Relaxed structures: BaHOI

In BaHOI, one Ba atom in 8 was replaced by Ca, Rb or Y. All runs used one cell of 32 atoms, in which the atoms and the lattice relaxed.

BaHOI (Pnma), relaxed in r2SCAN+D3(BJ)-ATM:
{"group": "Pnma", "cell": {"a": 8.001, "b": 4.488, "c": 11.11}, "sites": [["Ba", "4c", 0.1878, 0.25, 0.0815], ["H", "4c", 0.2143, 0.75, 0.9025], ["I", "4c", 0.0315, 0.75, 0.32], ["O", "4c", 0.1322, 0.75, 0.966]]}

Ca substituting for Ba in BaHOI (Pnma), 1 in 8, relaxed in r2SCAN:
32
Lattice="0 -8.8926 0 8.0254 -4.4463 -0.0016 -0.0027 4.4463 11.1547" pbc="T T T"
O 1.075 -5.551 0.352
O 1.075 -1.119 0.352
Ba 6.535 -10.002 0.891
Ba 6.535 -5.56 0.891
H 1.723 -5.543 1.065
H 1.723 -1.127 1.065
I 3.75 -7.781 1.989
I 3.769 -3.335 2.032
I 7.738 -7.781 3.599
I 7.777 -3.335 3.571
H 5.751 -9.715 4.653
H 5.751 -5.847 4.653
Ba 2.505 -5.569 4.673
Ba 2.505 -1.1 4.673
O 5.074 -5.78 5.337
O 5.074 -0.889 5.337
O 3.016 -3.335 5.913
O 2.933 -7.781 6.035
Ba 5.564 -3.335 6.432
Ca 5.144 -7.781 6.466
H 2.379 -3.335 6.639
H 2.246 1.112 6.711
I 0.226 -5.515 7.545
I 0.226 -1.154 7.545
I 4.299 -5.607 9.06
I 4.299 -1.063 9.06
H 6.387 -7.781 10.008
H 6.316 -3.335 10.021
Ba 1.521 -3.335 10.201
Ba 1.5 1.112 10.182
O 6.961 -3.335 10.737
O 6.989 -7.781 10.762

Ca substituting for Ba in BaHOI (Pnma), 1 in 8, relaxed in PBEsol:
32
Lattice="0 -8.7343 0 7.8371 -4.3671 -0.0122 -0.0175 4.3671 11.0571" pbc="T T T"
O 1.062 -5.448 0.346
O 1.062 -1.103 0.346
Ba 6.381 -9.824 0.904
Ba 6.381 -5.461 0.904
H 1.76 -5.43 1.029
H 1.76 -1.121 1.029
I 3.638 -7.642 1.947
I 3.643 -3.275 1.971
I 7.523 -7.642 3.589
I 7.561 -3.275 3.558
H 5.686 -9.538 4.626
H 5.686 -5.747 4.626
Ba 2.451 -5.473 4.599
Ba 2.451 -1.078 4.599
O 4.97 -5.667 5.289
O 4.97 -0.884 5.289
O 2.922 -3.275 5.856
O 2.847 -7.642 5.978
Ca 5.036 -7.642 6.428
Ba 5.428 -3.275 6.408
H 2.237 -3.275 6.552
H 2.126 1.092 6.637
I 0.243 -5.403 7.448
I 0.243 -1.148 7.448
I 4.2 -5.507 8.999
I 4.2 -1.043 8.999
H 6.138 -7.642 9.932
H 6.058 -3.275 9.949
Ba 1.468 -3.275 10.089
Ba 1.438 1.092 10.055
O 6.756 -3.275 10.631
O 6.79 -7.642 10.66

Ca substituting for Ba in BaHOI (Pnma), 1 in 8, relaxed in r2SCAN+D3(BJ)-ATM:
32
Lattice="0 -8.8529 0 7.9759 -4.4264 -0.0053 -0.0078 4.4264 11.046" pbc="T T T"
O 1.072 -5.523 0.364
O 1.072 -1.117 0.364
Ba 6.486 -9.958 0.883
Ba 6.486 -5.535 0.883
H 1.728 -5.511 1.07
H 1.728 -1.129 1.07
I 3.731 -7.746 1.97
I 3.746 -3.32 2.01
I 7.727 -3.32 3.534
I 7.686 -7.746 3.571
H 5.729 -9.684 4.584
H 5.729 -5.808 4.584
Ba 2.481 -5.546 4.625
Ba 2.481 -1.094 4.625
O 5.047 -5.748 5.265
O 5.047 -0.891 5.265
O 2.983 -3.32 5.873
O 2.923 -7.746 5.991
Ca 5.143 -7.746 6.392
Ba 5.528 -3.32 6.375
H 2.338 -3.32 6.59
H 2.24 1.107 6.67
I 0.204 -5.477 7.469
I 0.204 -1.163 7.469
I 4.26 -5.583 8.97
I 4.26 -1.056 8.97
H 6.336 -7.746 9.886
H 6.249 -3.32 9.904
Ba 1.517 -3.32 10.102
Ba 1.487 1.107 10.073
O 6.937 -7.746 10.64
O 6.904 -3.32 10.611

Rb substituting for Ba in BaHOI (Pnma), 1 in 8, relaxed in r2SCAN:
32
Lattice="0 -9.1247 0 7.9047 -4.5624 0.0273 0.0405 4.5624 11.4096" pbc="T T T"
O 1.063 -5.704 0.389
O 1.063 -1.139 0.389
Ba 6.395 -10.266 0.888
Ba 6.395 -5.702 0.888
H 1.643 -5.689 1.159
H 1.643 -1.154 1.159
I 3.703 -3.422 2.093
I 3.722 -7.984 2.159
I 7.709 -7.984 3.505
I 7.714 -3.422 3.485
H 5.68 -10.177 4.57
H 5.68 -5.792 4.57
Ba 2.511 -5.704 4.877
Ba 2.511 -1.139 4.877
O 5.021 -5.542 5.225
O 5.021 -1.301 5.225
O 2.705 -7.984 6.034
O 2.907 -3.422 6.153
Ba 5.508 -3.422 6.559
Rb 5.494 -7.984 6.661
H 2.149 1.141 6.821
H 2.304 -3.422 6.905
I 0.295 -5.729 7.946
I 0.295 -1.115 7.946
I 4.237 -5.655 9.343
I 4.237 -1.189 9.343
H 6.315 -7.984 10.272
H 6.306 -3.422 10.304
Ba 1.557 -3.422 10.568
Ba 1.566 1.141 10.556
O 6.882 -7.984 11.053
O 6.893 -3.422 11.069

Rb substituting for Ba in BaHOI (Pnma), 1 in 8, relaxed in PBEsol:
32
Lattice="0 -8.9618 0 7.6797 -4.4809 0.0311 0.045 4.4809 11.3479" pbc="T T T"
O 1.051 -5.601 0.389
O 1.051 -1.12 0.389
Ba 6.201 -10.082 0.908
Ba 6.201 -5.601 0.908
H 1.67 -5.589 1.145
H 1.67 -1.133 1.145
I 3.565 -7.842 2.149
I 3.567 -3.361 2.088
I 7.441 -7.842 3.502
I 7.49 -3.361 3.45
H 5.594 -9.958 4.547
H 5.594 -5.725 4.547
Ba 2.434 -5.599 4.834
Ba 2.434 -1.122 4.834
O 4.915 -5.446 5.19
O 4.915 -1.275 5.19
O 2.602 -7.842 5.997
O 2.819 -3.361 6.124
Ba 5.379 -3.361 6.536
Rb 5.339 -7.842 6.667
H 2.002 1.12 6.766
H 2.19 -3.361 6.871
I 0.332 -5.627 7.898
I 0.332 -1.094 7.898
I 4.152 -5.546 9.309
I 4.152 -1.176 9.309
H 6.05 -7.842 10.234
H 6.053 -3.361 10.263
Ba 1.52 -3.361 10.489
Ba 1.537 1.12 10.478
O 6.662 -7.842 10.996
O 6.68 -3.361 11.013

Rb substituting for Ba in BaHOI (Pnma), 1 in 8, relaxed in r2SCAN+D3(BJ)-ATM:
32
Lattice="0 -9.0796 0 7.8578 -4.5398 0.0253 0.0378 4.5398 11.2775" pbc="T T T"
O 1.057 -5.675 0.4
O 1.057 -1.135 0.4
Ba 6.345 -10.217 0.884
Ba 6.345 -5.673 0.884
H 1.639 -5.655 1.168
H 1.639 -1.154 1.168
I 3.706 -7.945 2.134
I 3.675 -3.405 2.068
I 7.667 -7.945 3.474
I 7.675 -3.405 3.452
H 5.662 -10.108 4.494
H 5.662 -5.781 4.494
Ba 2.488 -5.677 4.819
Ba 2.488 -1.132 4.819
O 5 -5.52 5.141
O 5 -1.289 5.141
O 2.692 -7.945 5.99
O 2.893 -3.405 6.096
Ba 5.491 -3.405 6.478
Rb 5.47 -7.945 6.584
H 2.137 1.135 6.776
H 2.293 -3.405 6.851
I 0.282 -5.695 7.847
I 0.282 -1.115 7.847
I 4.201 -5.629 9.221
I 4.201 -1.18 9.221
H 6.265 -7.945 10.126
H 6.245 -3.405 10.164
Ba 1.55 -3.405 10.445
Ba 1.554 1.135 10.425
O 6.829 -7.945 10.908
O 6.838 -3.405 10.925

Y substituting for Ba in BaHOI (Pnma), 1 in 8, spin-polarized, relaxed in r2SCAN:
32
Lattice="0 -8.969 0 8.0522 -4.4845 -0.1048 -0.1485 4.4845 11.0331" pbc="T T T"
O 0.948 -5.581 0.361
O 0.948 -1.146 0.361
Ba 6.434 -10.113 0.725
Ba 6.434 -5.583 0.725
H 1.597 -5.575 1.074
H 1.597 -1.152 1.074
I 3.686 -7.848 1.982
I 3.7 -3.363 2.023
I 7.747 -7.848 3.459
I 7.713 -3.363 3.481
H 5.718 -10.178 4.434
H 5.718 -5.518 4.434
Ba 2.476 -5.625 4.669
Ba 2.476 -1.101 4.669
O 5.127 -5.712 5.173
O 5.127 -1.015 5.173
O 2.967 -3.363 5.841
O 3.271 -7.848 5.938
Y 5.504 -7.848 5.876
Ba 5.499 -3.363 6.509
H 2.379 -3.363 6.607
H 2.969 -7.848 6.855
I 0.101 -5.534 7.395
I 0.101 -1.192 7.395
I 3.989 -5.564 8.969
I 3.989 -1.163 8.969
H 6.259 -7.848 9.643
H 5.971 -3.363 9.887
Ba 1.283 -3.363 10.115
Ba 1.252 1.121 10.073
O 6.749 -7.848 10.481
O 6.729 -3.363 10.483

Y substituting for Ba in BaHOI (Pnma), 1 in 8, spin-polarized, relaxed in PBEsol:
32
Lattice="0 -8.8007 0 7.8513 -4.4004 -0.1195 -0.1665 4.4004 10.9107" pbc="T T T"
O 0.936 -5.465 0.36
O 0.936 -1.135 0.36
Ba 6.26 -9.923 0.719
Ba 6.26 -5.478 0.719
H 1.626 -5.423 1.05
H 1.626 -1.177 1.05
I 3.582 -7.701 1.953
I 3.563 -3.3 1.964
I 7.522 -7.701 3.421
I 7.47 -3.3 3.464
H 5.645 -10.001 4.386
H 5.645 -5.401 4.386
Ba 2.407 -5.53 4.594
Ba 2.407 -1.071 4.594
O 5.012 -5.609 5.104
O 5.012 -0.992 5.104
O 2.865 -3.3 5.773
O 3.191 -7.701 5.891
Y 5.399 -7.701 5.86
H 2.226 -3.3 6.514
Ba 5.348 -3.3 6.458
H 2.882 -7.701 6.822
I 0.075 -5.376 7.288
I 0.075 -1.225 7.288
I 3.881 -5.48 8.85
I 3.881 -1.121 8.85
H 6.057 -7.701 9.488
H 5.704 -3.3 9.758
Ba 1.176 1.1 9.911
Ba 1.243 -3.3 10.001
O 6.543 -7.701 10.346
O 6.499 -3.3 10.331

Y substituting for Ba in BaHOI (Pnma), 1 in 8, spin-polarized, relaxed in r2SCAN+D3(BJ)-ATM:
32
Lattice="0 -8.9303 0 8.0059 -4.4652 -0.1094 -0.1555 4.4652 10.9111" pbc="T T T"
O 0.95 -5.554 0.376
O 0.95 -1.144 0.376
Ba 6.39 -10.07 0.711
Ba 6.39 -5.558 0.711
H 1.602 -5.542 1.087
H 1.602 -1.156 1.087
I 3.678 -7.814 1.962
I 3.683 -3.349 1.999
I 7.697 -7.814 3.413
I 7.673 -3.349 3.432
H 5.685 -10.113 4.359
H 5.685 -5.515 4.359
Ba 2.45 -5.604 4.616
Ba 2.45 -1.093 4.616
O 5.095 -5.692 5.102
O 5.095 -1.006 5.102
Y 5.478 -7.814 5.844
O 2.936 -3.349 5.785
O 3.242 -7.814 5.89
Ba 5.47 -3.349 6.42
H 2.355 -3.349 6.555
H 2.94 -7.814 6.807
I 0.076 -5.496 7.319
I 0.076 -1.201 7.319
I 3.953 -5.548 8.849
I 3.953 -1.15 8.849
H 6.226 -7.814 9.492
H 5.926 -3.349 9.738
Ba 1.278 -3.349 10.011
Ba 1.245 1.116 9.956
O 6.7 -7.814 10.342
O 6.678 -3.349 10.343
